Crystal record: BaNiGa3 (I4mm)

The starting structure is a calculated one from the Alexandria database (agm002295567).

How was it computed?
We optimised the atoms and lattice with plane-wave r2SCAN in our DFT code, keeping the symmetry. We then ran the hybrid HSE06 (our DFT code) on the result. For comparison we relaxed it with PBEsol (our DFT code) and the machine-learned potential SevenNet-l3i5.

Computing times, on virtual CPUs of a shared AMD EPYC server
Method | k-points | One run
r2SCAN (our DFT code) | 8×8×8 | 46 s on 1 CPU
r2SCAN (GPAW) | 8×8×8 | not given
PBEsol (our DFT code) | 8×8×8 | 33 s on 1 CPU
r2SCAN+rVV10 (our DFT code) | 8×8×8 | 97 s on 2 CPUs
HSE06 (our DFT code) | 8×8×8 | 68 s on 6 CPUs
SevenNet-l3i5 | n/a | under 1 s on 1 CPU
PBEsol+DMFT (w2dynamics) | 8×8×8 | not given
One run is the wall time to compute the 5-atom cell from scratch, at fixed geometry with those k-points, plus any analysis of its bands, orbitals and charges, which differs between methods. DMFT's k-points and times are for primitive cells, which can have fewer atoms, and one run covers its bands and all the iterations of its loop.

The properties listed below are for a state with no moment on Ni. HSE06 tends to make a metal's bands too wide and its moments too large, so a GGA is often nearer to measurement. The density of states is a broadened average over interpolated bands, and can be 20% or more from the value at the Fermi level itself.

Where are the atoms?
data_BaNiGa3
_symmetry_space_group_name_H-M 'I4mm'
_symmetry_Int_Tables_number 107
_cell_length_a 4.423
_cell_length_b 4.423
_cell_length_c 10.58
_cell_angle_alpha 90
_cell_angle_beta 90
_cell_angle_gamma 90
loop_
_atom_site_label
_atom_site_fract_x
_atom_site_fract_y
_atom_site_fract_z
Ni1 0 0 0.6368
Ga1 0 0 0.3973
Ga2 0 0.5 0.2425
Ba1 0 0 0.0005

What does the calculation predict?
Formation energy (eV/atom): r2SCAN gives −0.392, PBEsol gives −0.404, SevenNet-l3i5 gives −0.433
Volume per atom (Å³): r2SCAN gives 20.69, PBEsol gives 20.08, SevenNet-l3i5 gives 21.32
Bulk modulus (GPa): PBEsol gives 67, SevenNet-l3i5 gives 55
Density of states at E_F (states/eV per atom): r2SCAN gives 0.54, HSE06 gives 0.44, PBEsol gives 0.60
Shear modulus (GPa): PBEsol gives 31, SevenNet-l3i5 gives 21
Debye temperature from elasticity (K): PBEsol gives 263, SevenNet-l3i5 gives 218

It has no band gap in r2SCAN, and the states at the Fermi level are mainly Ga p and Ni d. It has none in HSE06 either. Dynamical mean-field theory (PBEsol+DMFT in w2dynamics; U = 8.5 eV and J = 0.93 eV on Ni d) describes the paramagnet at 600 K. Such results depend on U and J. The paramagnet is a Fermi liquid. It has a mass enhancement of 1.1 and no large unscreened d moment.

What is known of its stability?
At 0 K, PBEsol finds no imaginary vibration at the zone centre.